Computed properties of Ta3Al3C5 (Cm)

Ta3Al3C5 was built from Nb3Si3C5 (Cm; itself made from Nb6C5 by substitution) by replacing Nb by Ta, then replacing Si by Al.

Method
We optimised the atoms and lattice with plane-wave PBEsol in GPAW, keeping the symmetry. For comparison we relaxed it with the machine-learned potential MACE-MPA-0.

Computing times, on virtual CPUs of a shared server
Method | k-points | One run
PBEsol (GPAW) | 8×8×6 | 2.7 min on 4 CPUs
revTPSS (VASP) | 8×8×6 | not given
MACE-MPA-0 | n/a | under 1 s on 1 CPU
One run is the wall time to compute the 11-atom cell from scratch, at fixed geometry with those k-points, plus any analysis of its bands, orbitals and charges, which differs between methods.

The cell's proportions changed by 31% as it relaxed. The density of states is a broadened average over interpolated bands, and can be 20% or more from the value at the Fermi level itself. The formation energy's elemental references include diamond-cubic C.

Structure
The crystal is monoclinic (Cm). Its primitive cell in fractional coordinates:
a, b, c = 5.333, 5.333, 5.292 Å; α, β, γ = 99.39°, 99.39°, 119.91°
C 0.5075 0.5075 0.5052
C 0.6737 0.3411 0.9958
C 0.3411 0.6737 0.9958
C 0.8288 0.157 0.498
C 0.157 0.8288 0.498
Al 0.7338 0.7338 0.2607
Al 0.5696 0.9137 0.744
Al 0.9137 0.5696 0.744
Ta 0.2597 0.2597 0.7442
Ta 0.0819 0.4333 0.2572
Ta 0.4333 0.0819 0.2572

Properties
Property | Method and value
Formation energy (eV/atom) | PBEsol gives −0.128, MACE-MPA-0 gives −0.171
Volume per atom (Å³) | PBEsol gives 11.21, MACE-MPA-0 gives 11.47
Bulk modulus (GPa) | MACE-MPA-0 gives 199
Density of states within 0.4 eV of E_F (states/eV per atom) | PBEsol gives 0.28

It has no band gap in PBEsol, and the states at the Fermi level are mainly Ta d.

Stability
At 0 K, MACE-MPA-0 finds no imaginary vibration at the zone centre.